Computed properties of WHf3O8 (C2/m)

WHf3O8 was derived from WTi3O8 (C2/m; itself made from TiO2 by substitution) by replacing Ti by Hf.

Method
The geometry is from r2SCAN (VASP, 520 eV cutoff) under symmetry constraints. Values from the machine-learned potential MACE-MPA-0 follow a separate relaxation.

Computing times, on virtual CPUs of a shared Intel Xeon server
Method | k-points | One run
r2SCAN (VASP) | 6×6×7 | not given
r2SCAN (GPAW) | 6×6×7 | 8.2 min on 8 CPUs
SCAN (VASP) | 6×6×7 | not given
HSE06 (VASP) | 4×4×4 | not given
MACE-MPA-0 | n/a | under 1 s on 1 CPU
One run is the wall time to compute the 12-atom cell from scratch, at fixed geometry with those k-points, plus any analysis of its bands, orbitals and charges, which differs between methods.

The density of states is a broadened average over interpolated bands, and can be 20% or more from the value at the Fermi level itself.

Structure
data_WHf3O8
_symmetry_space_group_name_H-M 'C2/m'
_symmetry_Int_Tables_number 12
_cell_length_a 9.64
_cell_length_b 6.337
_cell_length_c 4.78
_cell_angle_alpha 90
_cell_angle_beta 90.73
_cell_angle_gamma 90
loop_
_atom_site_label
_atom_site_fract_x
_atom_site_fract_y
_atom_site_fract_z
O1 0.1529 0 0.3066
O2 0.403 0.2462 0.2004
O3 0.6505 0 0.289
Hf1 0.25 0.25 0.5
Hf2 0 0 0
W1 0 0.5 0

Properties
Formation energy (eV/atom): r2SCAN gives −3.291
Volume per atom (Å³): r2SCAN gives 12.17, MACE-MPA-0 gives 12.69
Bulk modulus (GPa): MACE-MPA-0 gives 206
Density of states within 0.4 eV of E_F (states/eV per atom): r2SCAN gives 0.51

It has no band gap in r2SCAN, and the states at the Fermi level are mainly W d.

Stability
At 0 K, MACE-MPA-0 finds no imaginary vibration in a supercell of 24 atoms.